Relaxed structures: Hg4Zn3Se2Te5

Shear strain was applied to Hg4Zn3Se2Te5 between [1-100] and [0001]. The strain is the decrease of the right angle between them, in hundredths of a radian. Indices refer to the conventional cell of the ordered crystal (R3m). Only the atoms relaxed in the strained cells.

Hg4Zn3Se2Te5 (R3m), relaxed in PBEsol (VASP):
{"group": "R3m", "cell": {"a": 4.391, "c": 75.641}, "sites": [["Hg", "3a", 0, 0, 0.1413], ["Hg", "3a", 0, 0, 0.4281], ["Hg", "3a", 0, 0, 0.8595], ["Hg", "3a", 0, 0, 0.9973], ["Se", "3a", 0, 0, 0.1066], ["Se", "3a", 0, 0, 0.2505], ["Te", "3a", 0, 0, 0.391], ["Te", "3a", 0, 0, 0.541], ["Te", "3a", 0, 0, 0.6789], ["Te", "3a", 0, 0, 0.8229], ["Te", "3a", 0, 0, 0.9605], ["Zn", "3a", 0, 0, 0.283], ["Zn", "3a", 0, 0, 0.5757], ["Zn", "3a", 0, 0, 0.7136]]}

Hg4Zn3Se2Te5 (R3m), relaxed in BEEF-vdW (VASP):
{"group": "R3m", "cell": {"a": 4.521, "c": 78.054}, "sites": [["Hg", "3a", 0, 0, 0.0028], ["Hg", "3a", 0, 0, 0.1403], ["Hg", "3a", 0, 0, 0.5721], ["Hg", "3a", 0, 0, 0.8587], ["Se", "3a", 0, 0, 0.7491], ["Se", "3a", 0, 0, 0.8934], ["Te", "3a", 0, 0, 0.0395], ["Te", "3a", 0, 0, 0.177], ["Te", "3a", 0, 0, 0.3211], ["Te", "3a", 0, 0, 0.4587], ["Te", "3a", 0, 0, 0.6093], ["Zn", "3a", 0, 0, 0.2867], ["Zn", "3a", 0, 0, 0.4242], ["Zn", "3a", 0, 0, 0.717]]}

Hg4Zn3Se2Te5 (R3m), +1.5% shear strain between [1-100] and [0001], relaxed in r2SCAN (VASP):
{"group": "Cm", "cell": {"a": 7.661, "b": 4.423, "c": 25.522, "beta": 94.88}, "sites": [["Hg", "2a", 0.1407, 0, 0.424], ["Hg", "2a", 0.3621, 0.5, 0.5786], ["Hg", "2a", 0.4279, 0, 0.2841], ["Hg", "2a", 0.4975, 0.5, 0.9918], ["Se", "2a", 0.1049, 0, 0.3198], ["Se", "2a", 0.2533, 0, 0.7523], ["Te", "2a", 0.0421, 0.5, 0.6234], ["Te", "2a", 0.1774, 0.5, 0.0367], ["Te", "2a", 0.3207, 0.5, 0.4687], ["Te", "2a", 0.3882, 0, 0.1727], ["Te", "2a", 0.4602, 0.5, 0.8816], ["Zn", "2a", 0.0793, 0.5, 0.727], ["Zn", "2a", 0.2119, 0.5, 0.1403], ["Zn", "2a", 0.2839, 0, 0.849]]}

Hg4Zn3Se2Te5 (R3m), +1.5% shear strain between [1-100] and [0001], relaxed in PBEsol (VASP):
{"group": "Cm", "cell": {"a": 7.605, "b": 4.391, "c": 25.304, "beta": 94.89}, "sites": [["Hg", "2a", 0.1417, 0, 0.424], ["Hg", "2a", 0.3615, 0.5, 0.5786], ["Hg", "2a", 0.4294, 0, 0.2844], ["Hg", "2a", 0.498, 0.5, 0.9919], ["Se", "2a", 0.1062, 0, 0.3197], ["Se", "2a", 0.2511, 0, 0.7516], ["Te", "2a", 0.0412, 0.5, 0.6231], ["Te", "2a", 0.1778, 0.5, 0.0367], ["Te", "2a", 0.3215, 0.5, 0.4687], ["Te", "2a", 0.3896, 0, 0.1729], ["Te", "2a", 0.459, 0.5, 0.8816], ["Zn", "2a", 0.0769, 0.5, 0.7272], ["Zn", "2a", 0.2134, 0.5, 0.1407], ["Zn", "2a", 0.2826, 0, 0.8489]]}

Hg4Zn3Se2Te5 (R3m), +1.5% shear strain between [1-100] and [0001], relaxed in BEEF-vdW (VASP):
{"group": "Cm", "cell": {"a": 7.831, "b": 4.521, "c": 26.111, "beta": 94.88}, "sites": [["Hg", "2a", 0.1416, 0, 0.4239], ["Hg", "2a", 0.364, 0.5, 0.579], ["Hg", "2a", 0.4284, 0, 0.2836], ["Hg", "2a", 0.4983, 0.5, 0.9917], ["Se", "2a", 0.1057, 0, 0.3197], ["Se", "2a", 0.2511, 0, 0.7526], ["Te", "2a", 0.0436, 0.5, 0.6239], ["Te", "2a", 0.1782, 0.5, 0.0367], ["Te", "2a", 0.3219, 0.5, 0.469], ["Te", "2a", 0.3879, 0, 0.1722], ["Te", "2a", 0.4592, 0.5, 0.8814], ["Zn", "2a", 0.076, 0.5, 0.7273], ["Zn", "2a", 0.2114, 0.5, 0.1399], ["Zn", "2a", 0.2827, 0, 0.849]]}

Hg4Zn3Se2Te5 (R3m), +3% shear strain between [1-100] and [0001], relaxed in r2SCAN (VASP):
{"group": "Cm", "cell": {"a": 7.662, "b": 4.423, "c": 25.486, "beta": 94.03}, "sites": [["Hg", "2a", 0.142, 0, 0.4239], ["Hg", "2a", 0.3668, 0.5, 0.5786], ["Hg", "2a", 0.4289, 0, 0.2841], ["Hg", "2a", 0.4985, 0.5, 0.9918], ["Se", "2a", 0.1041, 0, 0.3198], ["Se", "2a", 0.2537, 0, 0.7523], ["Te", "2a", 0.0446, 0.5, 0.6234], ["Te", "2a", 0.1763, 0.5, 0.0367], ["Te", "2a", 0.3203, 0.5, 0.4687], ["Te", "2a", 0.3841, 0, 0.1727], ["Te", "2a", 0.4587, 0.5, 0.8816], ["Zn", "2a", 0.08, 0.5, 0.727], ["Zn", "2a", 0.2087, 0.5, 0.1404], ["Zn", "2a", 0.2834, 0, 0.849]]}

Hg4Zn3Se2Te5 (R3m), +3% shear strain between [1-100] and [0001], relaxed in PBEsol (VASP):
{"group": "Cm", "cell": {"a": 7.606, "b": 4.391, "c": 25.268, "beta": 94.04}, "sites": [["Hg", "2a", 0.1424, 0, 0.424], ["Hg", "2a", 0.3637, 0.5, 0.5786], ["Hg", "2a", 0.4307, 0, 0.2844], ["Hg", "2a", 0.4988, 0.5, 0.9919], ["Se", "2a", 0.1059, 0, 0.3197], ["Se", "2a", 0.2515, 0, 0.7516], ["Te", "2a", 0.0415, 0.5, 0.623], ["Te", "2a", 0.1767, 0.5, 0.0367], ["Te", "2a", 0.3205, 0.5, 0.4687], ["Te", "2a", 0.388, 0, 0.1729], ["Te", "2a", 0.4574, 0.5, 0.8816], ["Zn", "2a", 0.0779, 0.5, 0.7272], ["Zn", "2a", 0.213, 0.5, 0.1407], ["Zn", "2a", 0.282, 0, 0.8489]]}

Hg4Zn3Se2Te5 (R3m), +3% shear strain between [1-100] and [0001], relaxed in BEEF-vdW (VASP):
{"group": "Cm", "cell": {"a": 7.832, "b": 4.521, "c": 26.074, "beta": 94.03}, "sites": [["Hg", "2a", 0.1423, 0, 0.4239], ["Hg", "2a", 0.367, 0.5, 0.579], ["Hg", "2a", 0.4286, 0, 0.2836], ["Hg", "2a", 0.4983, 0.5, 0.9917], ["Se", "2a", 0.1044, 0, 0.3197], ["Se", "2a", 0.2523, 0, 0.7526], ["Te", "2a", 0.0448, 0.5, 0.6239], ["Te", "2a", 0.1765, 0.5, 0.0367], ["Te", "2a", 0.3209, 0.5, 0.4691], ["Te", "2a", 0.3864, 0, 0.1722], ["Te", "2a", 0.4578, 0.5, 0.8814], ["Zn", "2a", 0.0774, 0.5, 0.7273], ["Zn", "2a", 0.211, 0.5, 0.1399], ["Zn", "2a", 0.2823, 0, 0.849]]}

Hg4Zn3Se2Te5 (R3m), +4.5% shear strain between [1-100] and [0001], relaxed in r2SCAN (VASP):
{"group": "Cm", "cell": {"a": 7.663, "b": 4.423, "c": 25.452, "beta": 93.18}, "sites": [["Hg", "2a", 0.1436, 0, 0.4239], ["Hg", "2a", 0.3696, 0.5, 0.5785], ["Hg", "2a", 0.4302, 0, 0.2841], ["Hg", "2a", 0.4992, 0.5, 0.9918], ["Se", "2a", 0.1036, 0, 0.3198], ["Se", "2a", 0.2539, 0, 0.7522], ["Te", "2a", 0.0455, 0.5, 0.6233], ["Te", "2a", 0.1751, 0.5, 0.0367], ["Te", "2a", 0.32, 0.5, 0.4688], ["Te", "2a", 0.382, 0, 0.1728], ["Te", "2a", 0.4566, 0.5, 0.8816], ["Zn", "2a", 0.0806, 0.5, 0.727], ["Zn", "2a", 0.2078, 0.5, 0.1404], ["Zn", "2a", 0.2824, 0, 0.8491]]}

Hg4Zn3Se2Te5 (R3m), +4.5% shear strain between [1-100] and [0001], relaxed in PBEsol (VASP):
{"group": "Cm", "cell": {"a": 7.607, "b": 4.391, "c": 25.234, "beta": 93.18}, "sites": [["Hg", "2a", 0.1436, 0, 0.424], ["Hg", "2a", 0.3669, 0.5, 0.5785], ["Hg", "2a", 0.4318, 0, 0.2844], ["Hg", "2a", 0.4991, 0.5, 0.9919], ["Se", "2a", 0.1053, 0, 0.3197], ["Se", "2a", 0.2521, 0, 0.7516], ["Te", "2a", 0.0427, 0.5, 0.623], ["Te", "2a", 0.1751, 0.5, 0.0368], ["Te", "2a", 0.3197, 0.5, 0.4687], ["Te", "2a", 0.3857, 0, 0.173], ["Te", "2a", 0.4554, 0.5, 0.8816], ["Zn", "2a", 0.0794, 0.5, 0.7272], ["Zn", "2a", 0.2119, 0.5, 0.1408], ["Zn", "2a", 0.2812, 0, 0.8489]]}

Hg4Zn3Se2Te5 (R3m), +4.5% shear strain between [1-100] and [0001], relaxed in BEEF-vdW (VASP):
{"group": "Cm", "cell": {"a": 7.833, "b": 4.521, "c": 26.038, "beta": 93.17}, "sites": [["Hg", "2a", 0.1428, 0, 0.4239], ["Hg", "2a", 0.3696, 0.5, 0.579], ["Hg", "2a", 0.4289, 0, 0.2836], ["Hg", "2a", 0.499, 0.5, 0.9916], ["Se", "2a", 0.1033, 0, 0.3197], ["Se", "2a", 0.2531, 0, 0.7526], ["Te", "2a", 0.0457, 0.5, 0.6239], ["Te", "2a", 0.1754, 0.5, 0.0367], ["Te", "2a", 0.3197, 0.5, 0.4691], ["Te", "2a", 0.3847, 0, 0.1722], ["Te", "2a", 0.4566, 0.5, 0.8815], ["Zn", "2a", 0.0786, 0.5, 0.7273], ["Zn", "2a", 0.2105, 0.5, 0.1399], ["Zn", "2a", 0.2821, 0, 0.849]]}
